Relaxed structures: Cd5HgS2Se4

In Cd5HgS2Se4, one Cd atom in 15 (next to 1 S and 3 Se) was replaced by Ag or Au. All runs used one cell of 36 atoms, in which the atoms and the lattice relaxed.

Cd5HgS2Se4 (P3), relaxed in BEEF-vdW (VASP):
{"group": "P3", "cell": {"a": 7.555, "c": 7.141}, "sites": [["Cd", "1a", 0, 0, 0.5145], ["Cd", "1b", "1/3", "2/3", 0.498], ["Cd", "3d", 0.3328, 0.323, 0.9926], ["Hg", "1c", "2/3", "1/3", 0.5119], ["S", "1a", 0, 0, 0.8772], ["S", "1c", "2/3", "1/3", 0.8815], ["Se", "1b", "1/3", "2/3", 0.8765], ["Se", "3d", 0.3296, 0.3296, 0.3726]]}

Cd5HgS2Se4 (P3), relaxed in LDA (our DFT code):
{"group": "P3", "cell": {"a": 7.261, "c": 6.856}, "sites": [["Cd", "1a", 0, 0, 0.5138], ["Cd", "1b", "1/3", "2/3", 0.4974], ["Cd", "3d", 0.3328, 0.3231, 0.9924], ["Hg", "1c", "2/3", "1/3", 0.5137], ["S", "1a", 0, 0, 0.8774], ["S", "1c", "2/3", "1/3", 0.8809], ["Se", "1b", "1/3", "2/3", 0.8767], ["Se", "3d", 0.3309, 0.3297, 0.3726]]}

Cd5HgS2Se4 (P3), relaxed in r2SCAN+D3(BJ)-ATM (our DFT code):
{"group": "P3", "cell": {"a": 7.387, "c": 6.965}, "sites": [["Cd", "1a", 0, 0, 0.5134], ["Cd", "1b", "1/3", "2/3", 0.4974], ["Cd", "3d", 0.3329, 0.3233, 0.9923], ["Hg", "1c", "2/3", "1/3", 0.5131], ["S", "1a", 0, 0, 0.8775], ["S", "1c", "2/3", "1/3", 0.8809], ["Se", "1b", "1/3", "2/3", 0.8769], ["Se", "3d", 0.331, 0.3297, 0.373]]}

Ag substituting for Cd (next to 1 S and 3 Se) in Cd5HgS2Se4 (P3), 1 in 15, spin-polarized, relaxed in r2SCAN (our DFT code):
{"group": "R3", "cell": {"a": 12.787, "c": 21.061}, "sites": [["Ag", "3a", 0, 0, 0.8249], ["Cd", "3a", 0, 0, 0.1621], ["Cd", "3a", 0, 0, 0.4956], ["Cd", "9b", 0.0002, 0.3309, 0.8341], ["Cd", "9b", 0.2167, 0.1134, 0.6684], ["Cd", "9b", 0.2188, 0.7714, 0.6692], ["Cd", "9b", 0.2189, 0.7714, 0.0027], ["Hg", "9b", 0.0057, 0.6698, 0.4961], ["S", "3a", 0, 0, 0.0416], ["S", "3a", 0, 0, 0.3746], ["S", "3a", 0, 0, 0.7059], ["S", "9b", 0.0008, 0.6671, 0.3738], ["Se", "9b", 0.0009, 0.3337, 0.3748], ["Se", "9b", 0.215, 0.1075, 0.8765], ["Se", "9b", 0.2208, 0.1121, 0.2094], ["Se", "9b", 0.2215, 0.1111, 0.5417]]}

Ag substituting for Cd (next to 1 S and 3 Se) in Cd5HgS2Se4 (P3), 1 in 15, spin-polarized, relaxed in PBEsol (VASP):
{"group": "R3", "cell": {"a": 12.685, "c": 20.912}, "sites": [["Ag", "3a", 0, 0, 0.8248], ["Cd", "3a", 0, 0, 0.1617], ["Cd", "3a", 0, 0, 0.4954], ["Cd", "9b", 0.003, 0.3361, 0.5008], ["Cd", "9b", 0.2163, 0.1133, 0.6686], ["Cd", "9b", 0.2187, 0.7714, 0.6688], ["Cd", "9b", 0.2188, 0.7713, 0.0027], ["Hg", "9b", 0.0054, 0.6697, 0.4961], ["S", "3a", 0, 0, 0.0413], ["S", "3a", 0, 0, 0.3745], ["S", "3a", 0, 0, 0.7072], ["S", "9b", 0.0008, 0.667, 0.374], ["Se", "9b", 0.0009, 0.3338, 0.3748], ["Se", "9b", 0.2132, 0.1069, 0.8761], ["Se", "9b", 0.2208, 0.112, 0.2094], ["Se", "9b", 0.2213, 0.111, 0.5419]]}

Ag substituting for Cd (next to 1 S and 3 Se) in Cd5HgS2Se4 (P3), 1 in 15, spin-polarized, relaxed in BEEF-vdW (VASP):
{"group": "R3", "cell": {"a": 13.026, "c": 21.524}, "sites": [["Ag", "3a", 0, 0, 0.8242], ["Cd", "3a", 0, 0, 0.1615], ["Cd", "3a", 0, 0, 0.4951], ["Cd", "9b", 0.0001, 0.3308, 0.8338], ["Cd", "9b", 0.2163, 0.1134, 0.6683], ["Cd", "9b", 0.2186, 0.7714, 0.6692], ["Cd", "9b", 0.219, 0.7713, 0.0027], ["Hg", "9b", 0.0054, 0.6695, 0.4963], ["S", "3a", 0, 0, 0.0416], ["S", "3a", 0, 0, 0.3746], ["S", "3a", 0, 0, 0.7059], ["S", "9b", 0.0008, 0.6672, 0.3736], ["Se", "9b", 0.0011, 0.3338, 0.375], ["Se", "9b", 0.2145, 0.1068, 0.8768], ["Se", "9b", 0.2202, 0.1111, 0.2096], ["Se", "9b", 0.2208, 0.1101, 0.5419]]}

Ag substituting for Cd (next to 1 S and 3 Se) in Cd5HgS2Se4 (P3), 1 in 15, spin-polarized, relaxed in LDA (our DFT code):
{"group": "R3", "cell": {"a": 12.509, "c": 20.644}, "sites": [["Ag", "3a", 0, 0, 0.8246], ["Cd", "3a", 0, 0, 0.1616], ["Cd", "3a", 0, 0, 0.4954], ["Cd", "9b", 0.003, 0.336, 0.5009], ["Cd", "9b", 0.2165, 0.1133, 0.6685], ["Cd", "9b", 0.2188, 0.7714, 0.6688], ["Cd", "9b", 0.2189, 0.7713, 0.0026], ["Hg", "9b", 0.0054, 0.6697, 0.4959], ["S", "3a", 0, 0, 0.0414], ["S", "3a", 0, 0, 0.3746], ["S", "3a", 0, 0, 0.7072], ["S", "9b", 0.0008, 0.667, 0.3739], ["Se", "9b", 0.0009, 0.3338, 0.375], ["Se", "9b", 0.2132, 0.1067, 0.8762], ["Se", "9b", 0.2207, 0.1119, 0.2095], ["Se", "9b", 0.2213, 0.1109, 0.542]]}

Ag substituting for Cd (next to 1 S and 3 Se) in Cd5HgS2Se4 (P3), 1 in 15, spin-polarized, relaxed in r2SCAN+D3(BJ)-ATM (our DFT code):
{"group": "R3", "cell": {"a": 12.73, "c": 20.981}, "sites": [["Ag", "3a", 0, 0, 0.8246], ["Cd", "3a", 0, 0, 0.1621], ["Cd", "3a", 0, 0, 0.4956], ["Cd", "9b", 0.0003, 0.3308, 0.8341], ["Cd", "9b", 0.2168, 0.1135, 0.6683], ["Cd", "9b", 0.2189, 0.7714, 0.6692], ["Cd", "9b", 0.219, 0.7714, 0.0027], ["Hg", "9b", 0.006, 0.67, 0.496], ["S", "3a", 0, 0, 0.0417], ["S", "3a", 0, 0, 0.3746], ["S", "3a", 0, 0, 0.7058], ["S", "9b", 0.0007, 0.6671, 0.3739], ["Se", "9b", 0.001, 0.3337, 0.3749], ["Se", "9b", 0.2145, 0.1072, 0.8766], ["Se", "9b", 0.2208, 0.1123, 0.2095], ["Se", "9b", 0.2216, 0.1111, 0.5417]]}

Ag substituting for Cd (next to 1 S and 3 Se) in Cd5HgS2Se4 (P3), 1 in 15, spin-polarized, relaxed in HSE06 (our DFT code):
{"group": "R3", "cell": {"a": 12.809, "c": 21.09}, "sites": [["Ag", "3a", 0, 0, 0.8252], ["Cd", "3a", 0, 0, 0.1622], ["Cd", "3a", 0, 0, 0.4955], ["Cd", "9b", 0.0002, 0.3311, 0.8339], ["Cd", "9b", 0.2167, 0.1135, 0.6685], ["Cd", "9b", 0.2188, 0.7713, 0.0027], ["Cd", "9b", 0.2188, 0.7714, 0.6694], ["Hg", "9b", 0.004, 0.6683, 0.4961], ["S", "3a", 0, 0, 0.0416], ["S", "3a", 0, 0, 0.3745], ["S", "3a", 0, 0, 0.7057], ["S", "9b", 0.0007, 0.6671, 0.3742], ["Se", "9b", 0.0008, 0.3336, 0.3747], ["Se", "9b", 0.2162, 0.1089, 0.8765], ["Se", "9b", 0.2209, 0.112, 0.2093], ["Se", "9b", 0.2215, 0.1115, 0.5415]]}

Au substituting for Cd (next to 1 S and 3 Se) in Cd5HgS2Se4 (P3), 1 in 15, spin-polarized, relaxed in r2SCAN (our DFT code):
{"group": "R3", "cell": {"a": 12.78, "c": 21.058}, "sites": [["Au", "3a", 0, 0, 0.8191], ["Cd", "3a", 0, 0, 0.1632], ["Cd", "3a", 0, 0, 0.4957], ["Cd", "9b", 0.0006, 0.3295, 0.8344], ["Cd", "9b", 0.2181, 0.1143, 0.0027], ["Cd", "9b", 0.2187, 0.7713, 0.3346], ["Cd", "9b", 0.219, 0.7716, 0.0032], ["Hg", "9b", 0.006, 0.6697, 0.4967], ["S", "3a", 0, 0, 0.0427], ["S", "3a", 0, 0, 0.3748], ["S", "3a", 0, 0, 0.7044], ["S", "9b", 0.0006, 0.6668, 0.3741], ["Se", "9b", 0.0002, 0.3327, 0.7084], ["Se", "9b", 0.2097, 0.1053, 0.8761], ["Se", "9b", 0.2211, 0.1122, 0.21], ["Se", "9b", 0.2218, 0.1105, 0.5414]]}

Au substituting for Cd (next to 1 S and 3 Se) in Cd5HgS2Se4 (P3), 1 in 15, spin-polarized, relaxed in PBEsol (VASP):
{"group": "R3", "cell": {"a": 12.683, "c": 20.903}, "sites": [["Au", "3a", 0, 0, 0.8202], ["Cd", "3a", 0, 0, 0.1625], ["Cd", "3a", 0, 0, 0.4956], ["Cd", "9b", 0.0003, 0.3293, 0.8345], ["Cd", "9b", 0.2185, 0.1145, 0.0021], ["Cd", "9b", 0.2186, 0.1144, 0.6683], ["Cd", "9b", 0.2189, 0.7714, 0.0031], ["Hg", "9b", 0.0056, 0.67, 0.4966], ["S", "3a", 0, 0, 0.042], ["S", "3a", 0, 0, 0.3748], ["S", "3a", 0, 0, 0.7057], ["S", "9b", 0.0006, 0.6668, 0.3743], ["Se", "9b", 0.0002, 0.3327, 0.7084], ["Se", "9b", 0.2094, 0.1053, 0.8757], ["Se", "9b", 0.2209, 0.1123, 0.2099], ["Se", "9b", 0.2216, 0.1104, 0.5418]]}

Au substituting for Cd (next to 1 S and 3 Se) in Cd5HgS2Se4 (P3), 1 in 15, spin-polarized, relaxed in BEEF-vdW (VASP):
{"group": "R3", "cell": {"a": 13.021, "c": 21.512}, "sites": [["Au", "3a", 0, 0, 0.8178], ["Cd", "3a", 0, 0, 0.1627], ["Cd", "3a", 0, 0, 0.4955], ["Cd", "9b", 0.0006, 0.3295, 0.8342], ["Cd", "9b", 0.2182, 0.1145, 0.0025], ["Cd", "9b", 0.2185, 0.7713, 0.3345], ["Cd", "9b", 0.2191, 0.7716, 0.0033], ["Hg", "9b", 0.0058, 0.6695, 0.4971], ["S", "3a", 0, 0, 0.0426], ["S", "3a", 0, 0, 0.375], ["S", "3a", 0, 0, 0.704], ["S", "9b", 0.0006, 0.6669, 0.374], ["Se", "9b", 0.0003, 0.3327, 0.7086], ["Se", "9b", 0.2093, 0.1045, 0.8762], ["Se", "9b", 0.2204, 0.1112, 0.2103], ["Se", "9b", 0.2212, 0.1096, 0.5417]]}

Au substituting for Cd (next to 1 S and 3 Se) in Cd5HgS2Se4 (P3), 1 in 15, spin-polarized, relaxed in LDA (our DFT code):
{"group": "R3", "cell": {"a": 12.508, "c": 20.644}, "sites": [["Au", "3a", 0, 0, 0.8205], ["Cd", "3a", 0, 0, 0.1624], ["Cd", "3a", 0, 0, 0.4955], ["Cd", "9b", 0.0039, 0.3372, 0.5011], ["Cd", "9b", 0.2186, 0.1145, 0.0022], ["Cd", "9b", 0.2186, 0.1143, 0.6682], ["Cd", "9b", 0.2189, 0.7714, 0.003], ["Hg", "9b", 0.0054, 0.6698, 0.4963], ["S", "3a", 0, 0, 0.042], ["S", "3a", 0, 0, 0.3748], ["S", "3a", 0, 0, 0.7056], ["S", "9b", 0.0006, 0.6668, 0.3742], ["Se", "9b", 0.0001, 0.3327, 0.7085], ["Se", "9b", 0.2101, 0.1056, 0.876], ["Se", "9b", 0.2209, 0.112, 0.2099], ["Se", "9b", 0.2215, 0.1104, 0.5419]]}

Au substituting for Cd (next to 1 S and 3 Se) in Cd5HgS2Se4 (P3), 1 in 15, spin-polarized, relaxed in r2SCAN+D3(BJ)-ATM (our DFT code):
{"group": "R3", "cell": {"a": 12.723, "c": 20.976}, "sites": [["Au", "3a", 0, 0, 0.8185], ["Cd", "3a", 0, 0, 0.1632], ["Cd", "3a", 0, 0, 0.4958], ["Cd", "9b", 0.0006, 0.3292, 0.8344], ["Cd", "9b", 0.2182, 0.1143, 0.0026], ["Cd", "9b", 0.2185, 0.7714, 0.3345], ["Cd", "9b", 0.219, 0.7716, 0.0032], ["Hg", "9b", 0.0065, 0.6702, 0.4967], ["S", "3a", 0, 0, 0.0427], ["S", "3a", 0, 0, 0.3749], ["S", "3a", 0, 0, 0.704], ["S", "9b", 0.0006, 0.6667, 0.3742], ["Se", "9b", 0.0002, 0.3326, 0.7085], ["Se", "9b", 0.2093, 0.105, 0.8762], ["Se", "9b", 0.2208, 0.7753, 0.8768], ["Se", "9b", 0.2219, 0.1105, 0.5414]]}

Au substituting for Cd (next to 1 S and 3 Se) in Cd5HgS2Se4 (P3), 1 in 15, spin-polarized, relaxed in HSE06 (our DFT code):
{"group": "R3", "cell": {"a": 12.803, "c": 21.069}, "sites": [["Au", "3a", 0, 0, 0.8215], ["Cd", "3a", 0, 0, 0.163], ["Cd", "3a", 0, 0, 0.4956], ["Cd", "9b", 0.0003, 0.3299, 0.8342], ["Cd", "9b", 0.2183, 0.1143, 0.0026], ["Cd", "9b", 0.2185, 0.1143, 0.6683], ["Cd", "9b", 0.2188, 0.7714, 0.003], ["Hg", "9b", 0.0043, 0.6685, 0.4966], ["S", "3a", 0, 0, 0.0423], ["S", "3a", 0, 0, 0.3746], ["S", "3a", 0, 0, 0.7056], ["S", "9b", 0.0006, 0.6668, 0.3743], ["Se", "9b", 0.0001, 0.3328, 0.7081], ["Se", "9b", 0.2114, 0.1069, 0.8758], ["Se", "9b", 0.2211, 0.1121, 0.2096], ["Se", "9b", 0.2216, 0.1111, 0.5415]]}
